Ga3AlB4N8 (Pm)

The starting structure is that of BN (P6_3/mmc), with 3/8 of the B replaced by Ga and 1/8 of the B replaced by Al in one ordered arrangement.

Method
r2SCAN+D3(BJ): meta-GGA DFT (VASP), gave the structure
rev-vdW-DF2: plane-wave DFT (VASP), relaxed for itself
PET-OMat-S+D3(BJ): machine-learned potential, relaxed for itself

Computing times, on virtual CPUs of a shared Intel Xeon server
Method | k-points | One run
r2SCAN+D3(BJ) (VASP) | 6×9×2 | 1.9 min on 4 CPUs
rev-vdW-DF2 (VASP) | 6×9×2 | 2.3 min on 4 CPUs
mBEEF (VASP) | 6×9×2 | 4.7 min on 2 CPUs
mBJ (VASP) | 6×9×2 | 25 min on 2 CPUs
sX-LDA (VASP) | 3×5×1 | 4.5 min on 8 CPUs
HSE06+D3(BJ) (VASP) | 3×5×1 | 2.7 min on 16 CPUs
PET-OMat-S+D3(BJ) | n/a | under 1 s on 1 CPU
One run is the wall time to compute the 16-atom cell from scratch, at fixed geometry with those k-points, plus any analysis of its bands, orbitals and charges, which differs between methods. Semilocal runs correct the energies, forces and stresses of HSE06+D3(BJ) (VASP) for a coarse k-mesh, and a single run's time leaves them out.

Structure
Monoclinic, Pm (No. 6), with a = 4.448 Å, b = 2.707 Å, c = 11.546 Å, β = 96.5°
B 1a (0.093, 0, 0.9364), 1a (0.240, 0, 0.1515), 1a (0.036, 0, 0.3567), 1b (0.528, 1/2, 0.3271)
N 1b (0.966, 1/2, 0.8692), 1b (0.834, 1/2, 0.5674), 1b (0.880, 1/2, 0.3400), 1b (0.392, 1/2, 0.1888), 1a (0.441, 0, 0.9485), 1a (0.392, 0, 0.7154), 1a (0.382, 0, 0.3779), 1a (0.985, 0, 0.0662)
Al 1b (0.538, 1/2, 0.8346)
Ga 1a (0.556, 0, 0.5567), 1b (0.067, 1/2, 0.7034), 1b (0.673, 1/2, 0.0600)

Al has 5 N at 1.90 to 1.99 Å.

Properties
Method | Formation energy (eV/atom)
r2SCAN+D3(BJ) | −0.703
rev-vdW-DF2 | −0.634
PET-OMat-S+D3(BJ) | −0.626

Stability
At 0 K, PET-OMat-S+D3(BJ) finds it unstable against strain.